Relaxed structures: In3AlPAs3

One point defect at a time was put into In3AlPAs3: Al-on-P antisite; In vacancy (site 1 of 3). The perfect cell has 32 atoms. Its lattice was held, and the atoms relaxed.

A neutral Al-on-P antisite in In3AlPAs3 (P3m1), 32-atom cell, relaxed in PBEsol (GPAW):
{"group": "P3m1", "cell": {"a": 8.362, "c": 13.745}, "sites": [["Al", "1a", 0, 0, 0.5799], ["Al", "1a", 0, 0, 0.761], ["Al", "3d", 0.5012, 0.0024, 0.7453], ["As", "1a", 0, 0, 0.0595], ["As", "1b", "1/3", "2/3", 0.3237], ["As", "1b", "1/3", "2/3", 0.7946], ["As", "3d", 0.0055, 0.5027, 0.0598], ["As", "3d", 0.3382, 0.1691, 0.3153], ["As", "3d", 0.3382, 0.1691, 0.8033], ["In", "1a", 0, 0, 0.2504], ["In", "1b", "1/3", "2/3", 0.5148], ["In", "1b", "1/3", "2/3", 0.9852], ["In", "3d", 0.006, 0.503, 0.2485], ["In", "3d", 0.337, 0.1685, 0.994], ["In", "3d", 0.3392, 0.1696, 0.5042], ["P", "3d", 0.5014, 0.0027, 0.5718]]}

A neutral In vacancy (site 1 of 3) in In3AlPAs3 (P3m1), 32-atom cell, spin-polarized, relaxed in PBEsol (GPAW):
{"group": "P3m1", "cell": {"a": 8.362, "c": 13.745}, "sites": [["Al", "1c", "2/3", "1/3", 0.748], ["Al", "3d", 0.167, 0.334, 0.7497], ["As", "1a", 0, 0, 0.3218], ["As", "1a", 0, 0, 0.8024], ["As", "1c", "2/3", "1/3", 0.0598], ["As", "3d", 0.0044, 0.5022, 0.3176], ["As", "3d", 0.1421, 0.2841, 0.0504], ["As", "3d", 0.5001, 0.0002, 0.8037], ["In", "1a", 0, 0, 0.5135], ["In", "1c", "2/3", "1/3", 0.2504], ["In", "3d", 0.0005, 0.5003, 0.5109], ["In", "3d", 0.012, 0.506, 0.998], ["In", "3d", 0.1644, 0.3289, 0.2406], ["P", "1c", "2/3", "1/3", 0.5731], ["P", "3d", 0.1667, 0.3334, 0.5746]]}
